Relaxed structures: HfWS4

Films of HfWS4 with (100) faces were cut to different thicknesses. Each has the bulk's composition, and bare surfaces. Indices refer to the conventional cell of the ordered crystal (P21). The in-plane lattice was held at the bulk's, and all atoms relaxed.

The (100) surface of HfWS4 (P21), 5.6 Å film, relaxed in PBEsol (GPAW):
12
Lattice="6.2483 0 0 0 5.8979 0 0 0 17.6268" pbc="T T F"
S 2.19 0.432 7.09
S 1.037 3.266 7.115
S 4.906 1.225 7.621
S 4.373 4.028 7.604
Hf 0.27 5.368 8.322
W 2.845 2.353 8.463
W 5.969 2.761 9.164
Hf 3.394 5.644 9.305
S 1.249 1.086 10.023
S 1.782 3.889 10.006
S 4.161 1.847 10.512
S 5.314 4.682 10.537

The (100) surface of HfWS4 (P21), 11.3 Å film, relaxed in PBEsol (GPAW):
24
Lattice="6.2483 0 0 0 5.8979 0 0 0 23.2721" pbc="T T F"
S 1.383 3.313 6.146
S 2.473 0.12 6.888
W 2.579 2.239 7.762
Hf 0.434 4.782 7.894
S 4.845 1.216 8.267
S 4.376 3.886 8.334
S 1.163 0.948 9.293
S 1.814 3.649 9.559
Hf 3.352 5.751 9.864
W 5.852 2.713 10.001
S 3.753 2.039 11.059
S 5.465 4.848 11.073
S 0.629 2.291 12.213
S 2.341 5.379 12.199
W 2.728 1.617 13.271
Hf 0.228 4.476 13.408
S 4.938 0.681 13.714
S 4.287 3.381 13.979
S 1.252 0.443 14.939
S 1.721 3.113 15.005
Hf 3.558 5.445 15.378
W 5.703 2.091 15.51
S 5.598 4.21 16.384
S 4.507 1.017 17.126

The (100) surface of HfWS4 (P21), 16.9 Å film, relaxed in PBEsol (GPAW):
36
Lattice="6.2483 0 0 0 5.8979 0 0 0 28.9174" pbc="T T F"
S 1.401 3.314 6.101
S 2.517 0.086 6.91
W 2.589 2.245 7.723
Hf 0.467 4.756 7.881
S 4.863 1.23 8.218
S 4.395 3.879 8.267
S 1.16 0.952 9.251
S 1.866 3.617 9.559
Hf 3.347 5.754 9.743
W 5.886 2.731 9.939
S 5.452 4.889 10.998
S 3.844 1.99 11.081
S 2.432 5.358 12.138
S 0.627 2.237 12.163
W 2.751 1.621 13.146
Hf 0.264 4.499 13.208
S 4.812 0.472 14.064
S 4.437 3.232 14.088
S 1.313 0.313 14.829
S 1.688 3.073 14.853
Hf 3.388 4.944 15.709
W 5.875 1.924 15.771
S 3.751 1.308 16.755
S 5.556 4.085 16.779
S 0.72 1.555 17.836
S 2.328 4.554 17.919
W 2.762 0.814 18.978
Hf 0.223 3.69 19.175
S 4.99 5.826 19.359
S 4.284 2.593 19.666
S 1.27 5.564 20.65
S 1.739 2.316 20.7
Hf 3.591 4.687 21.036
W 5.714 1.301 21.195
S 5.642 3.459 22.007
S 4.525 0.231 22.817
